Relaxed structures: AgAlGeS4

A uniaxial stress strained AgAlGeS4 along [001]. Positive strain is tensile. The atoms and the rest of the lattice relaxed, so that the only stress is the imposed one.

AgAlGeS4 (I-4), relaxed in PBEsol (GPAW):
{"group": "I-4", "cell": {"a": 5.594, "c": 9.812}, "sites": [["Ag", "2a", 0, 0, 0], ["Al", "2b", 0, 0, 0.5], ["Ge", "2d", 0, 0.5, 0.75], ["S", "8g", 0.2272, 0.239, 0.635]]}

AgAlGeS4 (I-4), relaxed in LDA (VASP):
{"group": "I-4", "cell": {"a": 5.486, "c": 9.836}, "sites": [["Ag", "2a", 0, 0, 0], ["Al", "2b", 0, 0, 0.5], ["Ge", "2d", 0, 0.5, 0.75], ["S", "8g", 0.2328, 0.2354, 0.6359]]}

AgAlGeS4 (I-4), -2% uniaxial strain along [001], relaxed in PBEsol (GPAW):
{"group": "I-4", "cell": {"a": 5.647, "c": 9.615}, "sites": [["Ag", "2a", 0, 0, 0], ["Al", "2b", 0, 0, 0.5], ["Ge", "2d", 0, 0.5, 0.75], ["S", "8g", 0.226, 0.2399, 0.6351]]}

AgAlGeS4 (I-4), -2% uniaxial strain along [001], relaxed in r2SCAN (VASP):
{"group": "I-4", "cell": {"a": 5.779, "c": 9.47}, "sites": [["Ag", "2a", 0, 0, 0], ["Al", "2b", 0, 0, 0.5], ["Ge", "2d", 0, 0.5, 0.75], ["S", "8g", 0.2143, 0.2438, 0.6332]]}

AgAlGeS4 (I-4), -1% uniaxial strain along [001], relaxed in PBEsol (GPAW):
{"group": "I-4", "cell": {"a": 5.621, "c": 9.713}, "sites": [["Ag", "2a", 0, 0, 0], ["Al", "2b", 0, 0, 0.5], ["Ge", "2d", 0, 0.5, 0.75], ["S", "8g", 0.2266, 0.2394, 0.6351]]}

AgAlGeS4 (I-4), -1% uniaxial strain along [001], relaxed in r2SCAN (VASP):
{"group": "I-4", "cell": {"a": 5.753, "c": 9.567}, "sites": [["Ag", "2a", 0, 0, 0], ["Al", "2b", 0, 0, 0.5], ["Ge", "2d", 0, 0.5, 0.75], ["S", "8g", 0.2149, 0.2434, 0.6332]]}

AgAlGeS4 (I-4), +1% uniaxial strain along [001], relaxed in PBEsol (GPAW):
{"group": "I-4", "cell": {"a": 5.568, "c": 9.91}, "sites": [["Ag", "2a", 0, 0, 0], ["Al", "2b", 0, 0, 0.5], ["Ge", "2d", 0, 0.5, 0.75], ["S", "8g", 0.2277, 0.2386, 0.635]]}

AgAlGeS4 (I-4), +1% uniaxial strain along [001], relaxed in r2SCAN (VASP):
{"group": "I-4", "cell": {"a": 5.7, "c": 9.76}, "sites": [["Ag", "2a", 0, 0, 0], ["Al", "2b", 0, 0, 0.5], ["Ge", "2d", 0, 0.5, 0.75], ["S", "8g", 0.216, 0.2426, 0.6333]]}

AgAlGeS4 (I-4), +2% uniaxial strain along [001], relaxed in PBEsol (GPAW):
{"group": "I-4", "cell": {"a": 5.542, "c": 10.008}, "sites": [["Ag", "2a", 0, 0, 0], ["Al", "2b", 0, 0, 0.5], ["Ge", "2d", 0, 0.5, 0.75], ["S", "8g", 0.2283, 0.2381, 0.635]]}

AgAlGeS4 (I-4), +2% uniaxial strain along [001], relaxed in LDA (VASP):
{"group": "I-4", "cell": {"a": 5.434, "c": 10.032}, "sites": [["Ag", "2a", 0, 0, 0], ["Al", "2b", 0, 0, 0.5], ["Ge", "2d", 0, 0.5, 0.75], ["S", "8g", 0.234, 0.2344, 0.6358]]}

AgAlGeS4 (I-4), +2% uniaxial strain along [001], relaxed in r2SCAN (VASP):
{"group": "I-4", "cell": {"a": 5.674, "c": 9.856}, "sites": [["Ag", "2a", 0, 0, 0], ["Al", "2b", 0, 0, 0.5], ["Ge", "2d", 0, 0.5, 0.75], ["S", "8g", 0.2165, 0.2422, 0.6334]]}

AgAlGeS4 (I-4), +2% uniaxial strain along [001], other dimensions held, relaxed in PBEsol (GPAW):
{"group": "I-4", "cell": {"a": 5.594, "c": 10.008}, "sites": [["Ag", "2a", 0, 0, 0], ["Al", "2b", 0, 0, 0.5], ["Ge", "2d", 0, 0.5, 0.75], ["S", "8g", 0.2252, 0.2406, 0.6338]]}

AgAlGeS4 (I-4), +2% uniaxial strain along [001], other dimensions held, relaxed in r2SCAN (VASP):
{"group": "I-4", "cell": {"a": 5.726, "c": 9.856}, "sites": [["Ag", "2a", 0, 0, 0], ["Al", "2b", 0, 0, 0.5], ["Ge", "2d", 0, 0.5, 0.75], ["S", "8g", 0.2136, 0.2443, 0.6323]]}
